Orthorhombic InSnF5 from first principles

This crystal was modelled from InTiF5 (Imm2) by replacing Ti by Sn.

Structure relaxed by r2SCAN in our DFT code. Also run on that structure: the hybrid HSE06 (VASP). Relaxed separately: PBEsol (our DFT code) and the machine-learned potential SevenNet-0.

Computing times, on virtual CPUs of a shared AMD EPYC server
Method | k-points | One run
r2SCAN (our DFT code) | 8×8×8 | 69 s on 1 CPU
PBEsol (our DFT code) | 8×8×8 | 58 s on 1 CPU
mTASK (VASP) | 8×8×8 | not given
r2SCAN+SOC (our DFT code) | 8×8×8 | 2.1 min on 2 CPUs
HSE06 (VASP) | 4×4×4 | not given
SevenNet-0 | n/a | under 1 s on 1 CPU
One run is the wall time to compute the 7-atom cell from scratch, at fixed geometry with those k-points, plus any analysis of its bands, orbitals and charges, which differs between methods.

{"space_group": "Immm (No. 71)", "abc_angstrom": [4.121, 7.67, 9.089], "angles": [90, 90, 90], "sites": [["F", "2c", 0, 0, 0.5], ["F", "4g", 0, 0.2448, 0], ["F", "4j", 0, 0.5, 0.2132], ["Sn", "2d", 0, 0.5, 0], ["In", "2b", 0.5, 0, 0]]}

In has 6 F at 2.61 to 2.79 Å; Sn has 6 F at 1.94 to 2.06 Å.

Band gap (eV): r2SCAN gives 2.47, HSE06 gives 3.07, PBEsol gives 1.90
Formation energy (eV/atom): r2SCAN gives −2.440, PBEsol gives −2.241, SevenNet-0 gives −2.275
Volume per atom (Å³): r2SCAN gives 20.52, PBEsol gives 20.34, SevenNet-0 gives 20.95
Bulk modulus (GPa): PBEsol gives 29, SevenNet-0 gives 33
Harmonic-mean electron mass (m_e): r2SCAN gives 0.563, PBEsol gives 0.553
Long-wavelength refractive index: r2SCAN gives 1.61, PBEsol gives 1.69
Shear modulus (GPa): PBEsol gives 9, SevenNet-0 gives 13

In r2SCAN the gap is indirect; the valence edge is mainly In s. mTASK in the program VASP disagrees on the band gap, giving 3.92 eV. Local-orbital rev-vdW-DF2 in the program CP2K has no result, as its relaxation didn't settle in 14 steps.

At 0 K, r2SCAN finds a vibration that is very soft or unstable, though PBEsol finds no imaginary vibration at the zone centre.